Relaxed structures: Ca3ScAu4

Biaxial strain was applied to Ca3ScAu4 in the (001) plane. Positive strain is tensile. Indices refer to the conventional cell of the ordered crystal (P4/mmm). The atoms and the rest of the lattice relaxed, so that the only stress is the imposed one.

Ca3ScAu4 (P4/mmm), relaxed in PBEsol (VASP):
{"group": "P4/mmm", "cell": {"a": 3.489, "c": 14.285}, "sites": [["Au", "2h", 0.5, 0.5, 0.1278], ["Au", "2h", 0.5, 0.5, 0.3959], ["Ca", "1a", 0, 0, 0], ["Ca", "2g", 0, 0, 0.2564], ["Sc", "1b", 0, 0, 0.5]]}

Ca3ScAu4 (P4/mmm), -1.5% biaxial strain in the (001) plane, relaxed in r2SCAN (VASP):
{"group": "P4/mmm", "cell": {"a": 3.473, "c": 14.648}, "sites": [["Au", "2h", 0.5, 0.5, 0.1283], ["Au", "2h", 0.5, 0.5, 0.3957], ["Ca", "1a", 0, 0, 0], ["Ca", "2g", 0, 0, 0.2575], ["Sc", "1b", 0, 0, 0.5]]}

Ca3ScAu4 (P4/mmm), -1.5% biaxial strain in the (001) plane, relaxed in PBEsol (VASP):
{"group": "P4/mmm", "cell": {"a": 3.437, "c": 14.523}, "sites": [["Au", "2h", 0.5, 0.5, 0.1282], ["Au", "2h", 0.5, 0.5, 0.3957], ["Ca", "1a", 0, 0, 0], ["Ca", "2g", 0, 0, 0.2571], ["Sc", "1b", 0, 0, 0.5]]}

Ca3ScAu4 (P4/mmm), -3% biaxial strain in the (001) plane, relaxed in r2SCAN (VASP):
{"group": "P4/mmm", "cell": {"a": 3.42, "c": 14.903}, "sites": [["Au", "2h", 0.5, 0.5, 0.1284], ["Au", "2h", 0.5, 0.5, 0.3955], ["Ca", "1a", 0, 0, 0], ["Ca", "2g", 0, 0, 0.2582], ["Sc", "1b", 0, 0, 0.5]]}

Ca3ScAu4 (P4/mmm), -3% biaxial strain in the (001) plane, relaxed in PBEsol (VASP):
{"group": "P4/mmm", "cell": {"a": 3.385, "c": 14.782}, "sites": [["Au", "2h", 0.5, 0.5, 0.1283], ["Au", "2h", 0.5, 0.5, 0.3955], ["Ca", "1a", 0, 0, 0], ["Ca", "2g", 0, 0, 0.2577], ["Sc", "1b", 0, 0, 0.5]]}

Ca3ScAu4 (P4/mmm), -4.5% biaxial strain in the (001) plane, relaxed in r2SCAN (VASP):
{"group": "P4/mmm", "cell": {"a": 3.367, "c": 15.153}, "sites": [["Au", "2h", 0.5, 0.5, 0.1285], ["Au", "2h", 0.5, 0.5, 0.3951], ["Ca", "1a", 0, 0, 0], ["Ca", "2g", 0, 0, 0.2586], ["Sc", "1b", 0, 0, 0.5]]}

Ca3ScAu4 (P4/mmm), -4.5% biaxial strain in the (001) plane, relaxed in PBEsol (VASP):
{"group": "P4/mmm", "cell": {"a": 3.332, "c": 15.036}, "sites": [["Au", "2h", 0.5, 0.5, 0.1284], ["Au", "2h", 0.5, 0.5, 0.395], ["Ca", "1a", 0, 0, 0], ["Ca", "2g", 0, 0, 0.258], ["Sc", "1b", 0, 0, 0.5]]}

Ca3ScAu4 (P4/mmm), -4.5% biaxial strain in the (001) plane, other dimensions held, relaxed in r2SCAN (VASP):
{"group": "P4/mmm", "cell": {"a": 3.367, "c": 14.425}, "sites": [["Au", "2h", 0.5, 0.5, 0.1279], ["Au", "2h", 0.5, 0.5, 0.3927], ["Ca", "1a", 0, 0, 0], ["Ca", "2g", 0, 0, 0.2564], ["Sc", "1b", 0, 0, 0.5]]}

Ca3ScAu4 (P4/mmm), -4.5% biaxial strain in the (001) plane, other dimensions held, relaxed in PBEsol (VASP):
{"group": "P4/mmm", "cell": {"a": 3.332, "c": 14.285}, "sites": [["Au", "2h", 0.5, 0.5, 0.1278], ["Au", "2h", 0.5, 0.5, 0.3926], ["Ca", "1a", 0, 0, 0], ["Ca", "2g", 0, 0, 0.2561], ["Sc", "1b", 0, 0, 0.5]]}
